Relaxed structures: CdMnTi2O6

The Mn and Cd atoms of CdMnTi2O6 were arranged in different patterns on the sites that they share. All patterns used one cell of 20 atoms with 4 of these sites, and the atoms and the lattice relaxed.

CdMnTi2O6 (R-3), R-3 order with 0% unlike pairs, spin-polarized, not the ground state, relaxed in PBE (Quantum ESPRESSO):
{"group": "R-3", "cell": {"a": 5.23, "c": 29.366}, "sites": [["Cd", "6c", 0, 0, 0.182], ["Mn", "6c", 0, 0, 0.3199], ["O", "18f", 0.0124, 0.3914, 0.7849], ["O", "18f", 0.0134, 0.3721, 0.2908], ["Ti", "6c", 0, 0, 0.071], ["Ti", "6c", 0, 0, 0.4228]]}
